Relaxed structures: ThAu2

In ThAu2 at 3 GPa, every Th atom was replaced by Sc, Y, Nb or Gd. Each began in the structure of ThAu2, and the atoms and the lattice relaxed at 3 GPa within its symmetry.

ThAu2 (P6/mmm), at 3 GPa, relaxed in PBEsol (our DFT code):
{"group": "P6/mmm", "cell": {"a": 4.733, "c": 3.305}, "sites": [["Au", "2d", "1/3", "2/3", 0.5], ["Th", "1a", 0, 0, 0]]}

ThAu2 (P6/mmm), at 3 GPa, relaxed in LDA+U (VASP):
{"group": "P6/mmm", "cell": {"a": 4.708, "c": 3.287}, "sites": [["Au", "2d", "1/3", "2/3", 0.5], ["Th", "1a", 0, 0, 0]]}

ThAu2 (P6/mmm), at 3 GPa, relaxed in rSCAN (VASP):
{"group": "P6/mmm", "cell": {"a": 4.764, "c": 3.384}, "sites": [["Au", "2d", "1/3", "2/3", 0.5], ["Th", "1a", 0, 0, 0]]}

ScAu2 (P6/mmm), at 3 GPa, relaxed in PBEsol (our DFT code):
{"group": "P6/mmm", "cell": {"a": 4.584, "c": 2.963}, "sites": [["Au", "2d", "1/3", "2/3", 0.5], ["Sc", "1a", 0, 0, 0]]}

ScAu2 (P6/mmm), at 3 GPa, relaxed in LDA+U (VASP):
{"group": "P6/mmm", "cell": {"a": 4.56, "c": 2.917}, "sites": [["Au", "2d", "1/3", "2/3", 0.5], ["Sc", "1a", 0, 0, 0]]}

ScAu2 (P6/mmm), at 3 GPa, relaxed in rSCAN (VASP):
{"group": "P6/mmm", "cell": {"a": 4.607, "c": 3.033}, "sites": [["Au", "2d", "1/3", "2/3", 0.5], ["Sc", "1a", 0, 0, 0]]}

YAu2 (P6/mmm), at 3 GPa, relaxed in PBEsol (our DFT code):
{"group": "P6/mmm", "cell": {"a": 4.65, "c": 3.223}, "sites": [["Au", "2d", "1/3", "2/3", 0.5], ["Y", "1a", 0, 0, 0]]}

YAu2 (P6/mmm), at 3 GPa, relaxed in LDA+U (VASP):
{"group": "P6/mmm", "cell": {"a": 4.625, "c": 3.172}, "sites": [["Au", "2d", "1/3", "2/3", 0.5], ["Y", "1a", 0, 0, 0]]}

YAu2 (P6/mmm), at 3 GPa, relaxed in rSCAN (VASP):
{"group": "P6/mmm", "cell": {"a": 4.661, "c": 3.345}, "sites": [["Au", "2d", "1/3", "2/3", 0.5], ["Y", "1a", 0, 0, 0]]}

NbAu2 (P6/mmm), at 3 GPa, relaxed in PBEsol (our DFT code):
{"group": "P6/mmm", "cell": {"a": 4.602, "c": 2.712}, "sites": [["Au", "2d", "1/3", "2/3", 0.5], ["Nb", "1a", 0, 0, 0]]}

NbAu2 (P6/mmm), at 3 GPa, relaxed in LDA+U (VASP):
{"group": "P6/mmm", "cell": {"a": 4.577, "c": 2.696}, "sites": [["Au", "2d", "1/3", "2/3", 0.5], ["Nb", "1a", 0, 0, 0]]}

NbAu2 (P6/mmm), at 3 GPa, relaxed in rSCAN (VASP):
{"group": "P6/mmm", "cell": {"a": 4.643, "c": 2.724}, "sites": [["Au", "2d", "1/3", "2/3", 0.5], ["Nb", "1a", 0, 0, 0]]}

GdAu2 (P6/mmm), at 3 GPa, spin-polarized, relaxed in PBEsol (our DFT code):
{"group": "P6/mmm", "cell": {"a": 4.674, "c": 3.238}, "sites": [["Au", "2d", "1/3", "2/3", 0.5], ["Gd", "1a", 0, 0, 0]]}

GdAu2 (P6/mmm), at 3 GPa, spin-polarized, relaxed in LDA+U (VASP):
{"group": "P6/mmm", "cell": {"a": 4.654, "c": 3.187}, "sites": [["Au", "2d", "1/3", "2/3", 0.5], ["Gd", "1a", 0, 0, 0]]}

GdAu2 (P6/mmm), at 3 GPa, spin-polarized, relaxed in rSCAN (VASP):
{"group": "P6/mmm", "cell": {"a": 4.685, "c": 3.369}, "sites": [["Au", "2d", "1/3", "2/3", 0.5], ["Gd", "1a", 0, 0, 0]]}
